Relaxed structures: Co2GaGe2

Films of Co2GaGe2 with (0001) faces were cut to different thicknesses. Each has the bulk's composition, and bare surfaces. Indices refer to the conventional cell of the ordered crystal (P-3m1). The in-plane lattice was held at the bulk's, and all atoms relaxed.

Co2GaGe2 (P-3m1), relaxed in LDA (CP2K):
{"group": "P-3m1", "cell": {"a": 4.007, "c": 4.677}, "sites": [["Co", "2d", "1/3", "2/3", 0.1518], ["Ga", "1a", 0, 0, 0], ["Ge", "2d", "1/3", "2/3", 0.6515]]}

The (0001) surface of Co2GaGe2 (P-3m1), 4.7 Å film, relaxed in r2SCAN (our DFT code):
5
Lattice="4.0534 0 0 -2.0267 3.5104 0 0 0 16.2889" pbc="T T F"
Ge 2.027 1.17 6.544
Co 0 2.34 7.371
Ga 0 0 8.144
Co 2.027 1.17 8.918
Ge 0 2.34 9.745

The (0001) surface of Co2GaGe2 (P-3m1), 4.7 Å film, relaxed in PBEsol (VASP):
5
Lattice="4.0433 0 0 -2.0216 3.5016 0 0 0 16.2889" pbc="T T F"
Ge 2.022 1.167 6.541
Co 0 2.334 7.37
Ga 0 0 8.144
Co 2.022 1.167 8.919
Ge 0 2.334 9.748

The (0001) surface of Co2GaGe2 (P-3m1), 4.7 Å film, relaxed in LDA (CP2K):
5
Lattice="4.0077 0 0 -2.0039 3.4708 0 0 0 16.2889" pbc="T T F"
Ge 2.004 1.157 6.557
Co 0 2.314 7.38
Ga 0 0 8.144
Co 2.004 1.157 8.909
Ge 0 2.314 9.732

The (0001) surface of Co2GaGe2 (P-3m1), 9.4 Å film, relaxed in r2SCAN (our DFT code):
10
Lattice="4.0534 0 0 -2.0267 3.5104 0 0 0 21.0052" pbc="T T F"
Ge 2.027 1.17 6.531
Co 0 2.34 7.382
Ga 0 0 8.047
Co 2.027 1.17 8.912
Ge 0 2.34 9.741
Ge 2.027 1.17 11.264
Co 0 2.34 12.094
Ga 0 0 12.958
Co 2.027 1.17 13.623
Ge 0 2.34 14.474

The (0001) surface of Co2GaGe2 (P-3m1), 9.4 Å film, relaxed in PBEsol (VASP):
10
Lattice="4.0433 0 0 -2.0216 3.5016 0 0 0 21.0052" pbc="T T F"
Ge 2.022 1.167 6.526
Co 0 2.334 7.369
Ga 0 0 8.059
Co 2.022 1.167 8.899
Ge 0 2.334 9.742
Ge 2.022 1.167 11.263
Co 0 2.334 12.106
Ga 0 0 12.946
Co 2.022 1.167 13.636
Ge 0 2.334 14.479

The (0001) surface of Co2GaGe2 (P-3m1), 9.4 Å film, relaxed in LDA (CP2K):
10
Lattice="4.0077 0 0 -2.0039 3.4708 0 0 0 21.0052" pbc="T T F"
Ge 2.004 1.157 6.566
Co 0 2.314 7.404
Ga 0 0 8.081
Co 2.004 1.157 8.917
Ge 0 2.314 9.749
Ge 2.004 1.157 11.256
Co 0 2.314 12.088
Ga 0 0 12.924
Co 2.004 1.157 13.602
Ge 0 2.314 14.439

The (0001) surface of Co2GaGe2 (P-3m1), 14.1 Å film, relaxed in r2SCAN (our DFT code):
15
Lattice="4.0534 0 0 -2.0267 3.5104 0 0 0 25.7214" pbc="T T F"
Ge 2.027 1.17 6.506
Co 0 2.34 7.352
Ga 0 0 8.037
Co 2.027 1.17 8.885
Ge 0 2.34 9.753
Ge 2.027 1.17 11.22
Co 0 2.34 12.146
Ga 0 0 12.861
Co 2.027 1.17 13.576
Ge 0 2.34 14.501
Ge 2.027 1.17 15.968
Co 0 2.34 16.836
Ga 0 0 17.684
Co 2.027 1.17 18.369
Ge 0 2.34 19.215

The (0001) surface of Co2GaGe2 (P-3m1), 14.1 Å film, relaxed in PBEsol (VASP):
15
Lattice="4.0433 0 0 -2.0216 3.5016 0 0 0 25.7214" pbc="T T F"
Ge 2.022 1.167 6.505
Co 0 2.334 7.348
Ga 0 0 8.046
Co 2.022 1.167 8.883
Ge 0 2.334 9.752
Ge 2.022 1.167 11.22
Co 0 2.334 12.147
Ga 0 0 12.861
Co 2.022 1.167 13.574
Ge 0 2.334 14.502
Ge 2.022 1.167 15.969
Co 0 2.334 16.839
Ga 0 0 17.675
Co 2.022 1.167 18.373
Ge 0 2.334 19.216

The (0001) surface of Co2GaGe2 (P-3m1), 14.1 Å film, relaxed in LDA (CP2K):
15
Lattice="4.0077 0 0 -2.0039 3.4708 0 0 0 25.7214" pbc="T T F"
Ge 2.004 1.157 6.565
Co 0 2.314 7.401
Ga 0 0 8.089
Co 2.004 1.157 8.919
Ge 0 2.314 9.78
Ge 2.004 1.157 11.235
Co 0 2.314 12.153
Ga 0 0 12.861
Co 2.004 1.157 13.569
Ge 0 2.314 14.486
Ge 2.004 1.157 15.942
Co 0 2.314 16.802
Ga 0 0 17.632
Co 2.004 1.157 18.321
Ge 0 2.314 19.157

The (0001) surface of Co2GaGe2 (P-3m1), 18.9 Å film, relaxed in r2SCAN (our DFT code):
20
Lattice="4.0534 0 0 -2.0267 3.5104 0 0 0 30.4377" pbc="T T F"
Ge 2.027 1.17 6.514
Co 0 2.34 7.358
Ga 0 0 8.04
Co 2.027 1.17 8.891
Ge 0 2.34 9.753
Ge 2.027 1.17 11.222
Co 0 2.34 12.144
Ga 0 0 12.853
Co 2.027 1.17 13.575
Ge 0 2.34 14.504
Ge 2.027 1.17 15.934
Co 0 2.34 16.862
Ga 0 0 17.584
Co 2.027 1.17 18.294
Ge 0 2.34 19.215
Ge 2.027 1.17 20.685
Co 0 2.34 21.546
Ga 0 0 22.398
Co 2.027 1.17 23.079
Ge 0 2.34 23.924

The (0001) surface of Co2GaGe2 (P-3m1), 18.9 Å film, relaxed in PBEsol (VASP):
20
Lattice="4.0433 0 0 -2.0216 3.5016 0 0 0 30.4377" pbc="T T F"
Ge 2.022 1.167 6.51
Co 0 2.334 7.351
Ga 0 0 8.05
Co 2.022 1.167 8.883
Ge 0 2.334 9.751
Ge 2.022 1.167 11.218
Co 0 2.334 12.146
Ga 0 0 12.852
Co 2.022 1.167 13.573
Ge 0 2.334 14.505
Ge 2.022 1.167 15.933
Co 0 2.334 16.864
Ga 0 0 17.585
Co 2.022 1.167 18.292
Ge 0 2.334 19.219
Ge 2.022 1.167 20.687
Co 0 2.334 21.555
Ga 0 0 22.388
Co 2.022 1.167 23.086
Ge 0 2.334 23.928

The (0001) surface of Co2GaGe2 (P-3m1), 18.9 Å film, relaxed in LDA (CP2K):
20
Lattice="4.0077 0 0 -2.0039 3.4708 0 0 0 30.4377" pbc="T T F"
Ge 2.004 1.157 6.595
Co 0 2.314 7.43
Ga 0 0 8.116
Co 2.004 1.157 8.944
Ge 0 2.314 9.803
Ge 2.004 1.157 11.257
Co 0 2.314 12.176
Ga 0 0 12.874
Co 2.004 1.157 13.59
Ge 0 2.314 14.511
Ge 2.004 1.157 15.927
Co 0 2.314 16.848
Ga 0 0 17.564
Co 2.004 1.157 18.262
Ge 0 2.314 19.181
Ge 2.004 1.157 20.635
Co 0 2.314 21.494
Ga 0 0 22.321
Co 2.004 1.157 23.008
Ge 0 2.314 23.843
